Relaxed structures: Fe3Ga

In Fe3Ga, one Fe atom in 24 (next to 4 Fe and 4 Ga) was replaced by Be or Ca. All runs used one cell of 32 atoms, in which the atoms and the lattice relaxed.

Be substituting for Fe (next to 4 Fe and 4 Ga) in Fe3Ga (Fm-3m), 1 in 24, spin-polarized, relaxed in PBEsol:
{"group": "F-43m", "cell": {"a": 11.309}, "sites": [["Be", "4a", 0, 0, 0], ["Fe", "4b", 0, 0, 0.5], ["Fe", "4c", 0.25, 0.25, 0.25], ["Fe", "4d", 0.25, 0.25, 0.75], ["Fe", "16e", 0.1249, 0.1249, 0.1249], ["Fe", "16e", 0.1249, 0.1249, 0.6249], ["Fe", "24f", 0, 0, 0.2496], ["Fe", "24g", 0.0013, 0.25, 0.75], ["Ga", "16e", 0.1241, 0.1241, 0.8759], ["Ga", "16e", 0.1245, 0.1245, 0.3755]]}

Be substituting for Fe (next to 4 Fe and 4 Ga) in Fe3Ga (Fm-3m), 1 in 24, spin-polarized, relaxed in r2SCAN (doubtful):
{"group": "F-43m", "cell": {"a": 11.552}, "sites": [["Be", "4a", 0, 0, 0], ["Fe", "4b", 0, 0, 0.5], ["Fe", "4c", 0.25, 0.25, 0.25], ["Fe", "4d", 0.25, 0.25, 0.75], ["Fe", "16e", 0.1246, 0.1246, 0.6246], ["Fe", "16e", 0.1249, 0.1249, 0.1249], ["Fe", "24f", 0, 0, 0.2507], ["Fe", "24g", 0.0018, 0.25, 0.75], ["Ga", "16e", 0.1218, 0.1218, 0.8782], ["Ga", "16e", 0.1253, 0.1253, 0.3747]]}

Ca substituting for Fe (next to 4 Fe and 4 Ga) in Fe3Ga (Fm-3m), 1 in 24, spin-polarized, relaxed in PBEsol:
{"group": "F-43m", "cell": {"a": 11.483}, "sites": [["Ca", "4a", 0, 0, 0], ["Fe", "4b", 0, 0, 0.5], ["Fe", "4c", 0.25, 0.25, 0.25], ["Fe", "4d", 0.25, 0.25, 0.75], ["Fe", "16e", 0.1248, 0.1248, 0.6248], ["Fe", "16e", 0.1317, 0.1317, 0.1317], ["Fe", "24f", 0, 0, 0.2536], ["Fe", "24g", 0, 0.25, 0.75], ["Ga", "16e", 0.1246, 0.1246, 0.3754], ["Ga", "16e", 0.1326, 0.1326, 0.8674]]}

Ca substituting for Fe (next to 4 Fe and 4 Ga) in Fe3Ga (Fm-3m), 1 in 24, spin-polarized, relaxed in r2SCAN (doubtful):
{"group": "F-43m", "cell": {"a": 11.754}, "sites": [["Ca", "4a", 0, 0, 0], ["Fe", "4b", 0, 0, 0.5], ["Fe", "4c", 0.25, 0.25, 0.25], ["Fe", "4d", 0.25, 0.25, 0.75], ["Fe", "16e", 0.1264, 0.1264, 0.6264], ["Fe", "16e", 0.1327, 0.1327, 0.1327], ["Fe", "24f", 0, 0, 0.2539], ["Fe", "24g", 0.0011, 0.25, 0.25], ["Ga", "16e", 0.1249, 0.1249, 0.3751], ["Ga", "16e", 0.1332, 0.1332, 0.8668]]}
